Relaxed structures: LiI

In LiI, every I atom was replaced by F, Cl or Br. Each began in the structure of LiI, and the atoms and the lattice relaxed within its symmetry.

LiF (P63mc), relaxed in PBE (VASP):
{"group": "P6_3mc", "cell": {"a": 3.122, "c": 4.893}, "sites": [["F", "2b", "1/3", "2/3", 0.3811], ["Li", "2b", "1/3", "2/3", 0.9939]]}

LiBr (P63mc), relaxed in PBE (VASP):
{"group": "P6_3mc", "cell": {"a": 4.191, "c": 6.739}, "sites": [["Br", "2b", "1/3", "2/3", 0.3773], ["Li", "2b", "1/3", "2/3", 0.9977]]}
